Relaxed structures: Ga2Al3P5

In Ga2Al3P5 at 4 GPa, every P atom was replaced by As or Sb. Each began in the structure of Ga2Al3P5, and the atoms and the lattice relaxed at 4 GPa within its symmetry.

Ga2Al3P5 (R3m), at 4 GPa, relaxed in LDA (CP2K):
{"group": "R3m", "cell": {"a": 3.78, "c": 46.278}, "sites": [["Al", "3a", 0, 0, 0.2002], ["Al", "3a", 0, 0, 0.3998], ["Al", "3a", 0, 0, 0.8], ["Ga", "3a", 0, 0, 0.6001], ["Ga", "3a", 0, 0, 0.9998], ["P", "3a", 0, 0, 0.0498], ["P", "3a", 0, 0, 0.2502], ["P", "3a", 0, 0, 0.4499], ["P", "3a", 0, 0, 0.65], ["P", "3a", 0, 0, 0.8501]]}

Ga2Al3As5 (R3m), at 4 GPa, relaxed in r2SCAN (our DFT code):
{"group": "R3m", "cell": {"a": 3.948, "c": 48.341}, "sites": [["Al", "3a", 0, 0, 0.2], ["Al", "3a", 0, 0, 0.6002], ["Al", "3a", 0, 0, 0.8], ["As", "3a", 0, 0, 0.1499], ["As", "3a", 0, 0, 0.35], ["As", "3a", 0, 0, 0.5501], ["As", "3a", 0, 0, 0.7499], ["As", "3a", 0, 0, 0.95], ["Ga", "3a", 0, 0, 0.0001], ["Ga", "3a", 0, 0, 0.3999]]}

Ga2Al3As5 (R3m), at 4 GPa, relaxed in PBEsol (our DFT code):
{"group": "R3m", "cell": {"a": 3.942, "c": 48.264}, "sites": [["Al", "3a", 0, 0, 0.2], ["Al", "3a", 0, 0, 0.6002], ["Al", "3a", 0, 0, 0.7999], ["As", "3a", 0, 0, 0.1499], ["As", "3a", 0, 0, 0.35], ["As", "3a", 0, 0, 0.5501], ["As", "3a", 0, 0, 0.7499], ["As", "3a", 0, 0, 0.9501], ["Ga", "3a", 0, 0, 0.0001], ["Ga", "3a", 0, 0, 0.3999]]}

Ga2Al3As5 (R3m), at 4 GPa, relaxed in LDA (CP2K):
{"group": "R3m", "cell": {"a": 3.916, "c": 47.933}, "sites": [["Al", "3a", 0, 0, 0.2], ["Al", "3a", 0, 0, 0.6001], ["Al", "3a", 0, 0, 0.8], ["As", "3a", 0, 0, 0.1499], ["As", "3a", 0, 0, 0.35], ["As", "3a", 0, 0, 0.55], ["As", "3a", 0, 0, 0.75], ["As", "3a", 0, 0, 0.95], ["Ga", "3a", 0, 0, 0.0001], ["Ga", "3a", 0, 0, 0.3999]]}

Ga2Al3Sb5 (R3m), at 4 GPa, relaxed in r2SCAN (our DFT code):
{"group": "R3m", "cell": {"a": 4.266, "c": 52.214}, "sites": [["Al", "3a", 0, 0, 0.2], ["Al", "3a", 0, 0, 0.6004], ["Al", "3a", 0, 0, 0.7997], ["Ga", "3a", 0, 0, 0.0003], ["Ga", "3a", 0, 0, 0.3997], ["Sb", "3a", 0, 0, 0.1498], ["Sb", "3a", 0, 0, 0.35], ["Sb", "3a", 0, 0, 0.5502], ["Sb", "3a", 0, 0, 0.7495], ["Sb", "3a", 0, 0, 0.9504]]}

Ga2Al3Sb5 (R3m), at 4 GPa, relaxed in PBEsol (our DFT code):
{"group": "R3m", "cell": {"a": 4.249, "c": 51.998}, "sites": [["Al", "3a", 0, 0, 0.2], ["Al", "3a", 0, 0, 0.6004], ["Al", "3a", 0, 0, 0.7996], ["Ga", "3a", 0, 0, 0.0003], ["Ga", "3a", 0, 0, 0.3997], ["Sb", "3a", 0, 0, 0.1498], ["Sb", "3a", 0, 0, 0.35], ["Sb", "3a", 0, 0, 0.5502], ["Sb", "3a", 0, 0, 0.7495], ["Sb", "3a", 0, 0, 0.9505]]}

Ga2Al3Sb5 (R3m), at 4 GPa, relaxed in LDA (CP2K):
{"group": "R3m", "cell": {"a": 4.215, "c": 51.578}, "sites": [["Al", "3a", 0, 0, 0.2], ["Al", "3a", 0, 0, 0.6004], ["Al", "3a", 0, 0, 0.7997], ["Ga", "3a", 0, 0, 0.0003], ["Ga", "3a", 0, 0, 0.3997], ["Sb", "3a", 0, 0, 0.1498], ["Sb", "3a", 0, 0, 0.35], ["Sb", "3a", 0, 0, 0.5502], ["Sb", "3a", 0, 0, 0.7496], ["Sb", "3a", 0, 0, 0.9504]]}
